Relaxed structures: As2S5

In As2S5, one S atom in 20 (site 2 of 3) was replaced by Se or I. All runs used one cell of 28 atoms, in which the atoms and the lattice relaxed.

Se substituting for S (site 2 of 3) in As2S5 (C2/c), 1 in 20, relaxed in r2SCAN+D3(BJ):
28
Lattice="-0.0226 -8.6422 0.041 -4.9584 4.3369 -5.6309 9.3035 4.3808 -6.0858" pbc="T T T"
S 3.566 5.159 -11.122
S 3.782 0.804 -10.213
As 5.545 -0.687 -10.142
S 3.985 5.06 -9.191
S 2.496 3.68 -8.29
S 6.074 -0.577 -7.899
S -1.061 3.698 -7.702
As 0.955 0.805 -7.363
S 2.712 -0.691 -7.299
As 4.452 0.822 -7.217
As -2.683 5.096 -7.024
S 6.487 3.703 -6.934
S -0.638 -0.633 -6.701
S 2.892 3.659 -6.352
Se -4.18 -0.692 -6.089
S 1.433 -3.563 -5.364
S 4.968 0.706 -4.974
As 6.995 -5.044 -4.654
S -2.167 -3.636 -4.743
As -0.124 -0.744 -4.455
S 1.616 0.766 -4.371
As 3.373 -0.732 -4.317
S 5.387 -3.627 -3.975
S -1.743 0.658 -3.765
S 1.806 -3.62 -3.421
S 0.305 -4.969 -2.539
S 0.538 -0.755 -1.46
As -1.214 0.749 -1.518

Se substituting for S (site 2 of 3) in As2S5 (C2/c), 1 in 20, relaxed in rVV10:
28
Lattice="-0.0198 -8.5612 0.099 -4.8796 4.3353 -5.6583 9.4276 4.376 -6.3575" pbc="T T T"
S 3.747 5.216 -11.347
As 5.776 -0.611 -10.41
S 3.966 0.925 -10.419
S 4.156 5.08 -9.394
S 2.625 3.663 -8.482
S 6.307 -0.537 -8.108
S -0.861 3.684 -7.814
S 2.836 -0.697 -7.459
As 1.032 0.842 -7.465
As 4.627 0.854 -7.406
S 6.534 3.708 -7.194
As -2.53 5.094 -7.13
S -0.612 -0.607 -6.806
S 3.02 3.637 -6.521
Se -4.057 -0.64 -6.106
S 1.507 -3.48 -5.433
S 5.154 0.729 -5.109
As 7.052 -4.964 -4.804
S -2.005 -3.545 -4.734
As -0.097 -0.702 -4.501
As 3.498 -0.712 -4.461
S 1.701 0.838 -4.461
S 5.38 -3.562 -4.107
S -1.763 0.714 -3.803
S 1.865 -3.544 -3.466
S 0.338 -4.931 -2.565
S 0.555 -0.786 -1.495
As -1.235 0.771 -1.495

I substituting for S (site 2 of 3) in As2S5 (C2/c), 1 in 20, spin-polarized, relaxed in r2SCAN+D3(BJ):
28
Lattice="0.0251 -8.9172 -0.277 -4.9709 4.2906 -5.5715 9.3066 4.2157 -6.0964" pbc="T T T"
S 3.388 5.482 -10.742
S 3.833 0.588 -10.489
As 5.568 -0.927 -10.355
S 4.012 4.882 -8.97
S 2.431 3.568 -8.354
S 6.104 -0.697 -8.118
S -1.097 3.354 -7.713
S 2.735 -1.009 -7.48
As 0.943 0.447 -7.467
As 4.406 0.565 -7.349
As -2.597 4.944 -7.078
S -0.604 -1.056 -6.763
S 6.498 3.686 -6.843
S 2.768 3.311 -6.423
S 1.705 -4.025 -5.699
S -2.089 -3.85 -5.107
S 4.943 0.381 -5.117
As 7.064 -5.205 -4.885
As -0.09 -1.099 -4.511
S 1.61 0.449 -4.493
As 3.36 -1.051 -4.387
S 5.42 -3.819 -4.151
S 2.162 -4.603 -3.822
S -1.746 0.283 -3.843
S 0.629 -5.748 -3.102
As -1.147 0.712 -1.657
S 0.569 -0.787 -1.416
I 0.273 -4.529 -0.896

I substituting for S (site 2 of 3) in As2S5 (C2/c), 1 in 20, spin-polarized, relaxed in rVV10:
28
Lattice="0.0291 -8.7043 -0.1202 -4.8808 4.2927 -5.7011 9.3478 4.2281 -6.4174" pbc="T T T"
S 3.958 0.68 -10.787
S 3.557 5.44 -10.805
S 4.237 4.873 -9.01
S 6.218 -0.915 -8.511
S 2.733 3.423 -8.355
S -0.818 3.618 -8.039
S 2.753 -0.913 -7.7
As 4.617 0.547 -7.731
As 1.007 0.694 -7.68
As -2.478 5.07 -7.314
S 6.569 3.433 -7.166
S -0.678 -0.717 -6.962
S 2.95 3.471 -6.365
S 1.564 -3.708 -5.705
S 5.136 0.46 -5.425
S -1.953 -3.633 -5.129
As 7.015 -5.095 -4.965
As -0.094 -0.888 -4.678
S 1.666 0.685 -4.673
As 3.458 -0.878 -4.609
As -3.597 -5.107 -4.42
S 5.364 -3.585 -4.282
S -1.809 0.43 -3.883
S 1.95 -4.073 -3.74
S 0.575 -5.488 -3.074
S 0.636 -0.816 -1.592
As -1.193 0.656 -1.614
I 0.254 -4.462 -0.71
